Relaxed structures: Nb2S3Te

One point defect at a time was put into Nb2S3Te: Te-on-S antisite (site 3 of 3); Te vacancy; Nb vacancy (6-fold site). The perfect cell has 24 atoms. Its lattice was held, and the atoms relaxed.

A neutral Te-on-S antisite (site 3 of 3) in Nb2S3Te (P3m1), 24-atom cell, relaxed in PBE+D3(BJ) (VASP):
{"group": "P3m1", "cell": {"a": 6.754, "c": 12.253}, "sites": [["Nb", "1a", 0, 0, 0.7783], ["Nb", "1b", "1/3", "2/3", 0.2364], ["Nb", "3d", 0.0103, 0.5051, 0.7785], ["Nb", "3d", 0.3487, 0.1743, 0.2317], ["S", "1a", 0, 0, 0.1176], ["S", "1b", "1/3", "2/3", 0.9004], ["S", "3d", 0.0073, 0.5036, 0.1084], ["S", "3d", 0.3374, 0.1687, 0.8943], ["S", "3d", 0.5007, 0.0013, 0.3617], ["Te", "1a", 0, 0, 0.3859], ["Te", "1b", "1/3", "2/3", 0.6093], ["Te", "3d", 0.3352, 0.1676, 0.6161]]}

A neutral Te vacancy in Nb2S3Te (P3m1), 24-atom cell, relaxed in PBE+D3(BJ) (VASP):
{"group": "P3m1", "cell": {"a": 6.754, "c": 12.253}, "sites": [["Nb", "1a", 0, 0, 0.2424], ["Nb", "1c", "2/3", "1/3", 0.7701], ["Nb", "3d", 0.0051, 0.5026, 0.2428], ["Nb", "3d", 0.1813, 0.3626, 0.7752], ["S", "1a", 0, 0, 0.8639], ["S", "1c", "2/3", "1/3", 0.1201], ["S", "1c", "2/3", "1/3", 0.3669], ["S", "3d", 0.166, 0.3321, 0.1175], ["S", "3d", 0.1661, 0.3322, 0.3691], ["S", "3d", 0.5009, 0.0018, 0.8975], ["Te", "3d", 0.0005, 0.5003, 0.6067]]}

A neutral Nb vacancy (6-fold site) in Nb2S3Te (P3m1), 24-atom cell, relaxed in PBE+D3(BJ) (VASP):
{"group": "P3m1", "cell": {"a": 6.754, "c": 12.253}, "sites": [["Nb", "1c", "2/3", "1/3", 0.7767], ["Nb", "3d", 0.0134, 0.5067, 0.2414], ["Nb", "3d", 0.1613, 0.3226, 0.7711], ["S", "1a", 0, 0, 0.8952], ["S", "1c", "2/3", "1/3", 0.1189], ["S", "1c", "2/3", "1/3", 0.3646], ["S", "3d", 0.0067, 0.5033, 0.8895], ["S", "3d", 0.1711, 0.3422, 0.1182], ["S", "3d", 0.1779, 0.3558, 0.3714], ["Te", "1a", 0, 0, 0.6024], ["Te", "3d", 0.5021, 0.0043, 0.6091]]}
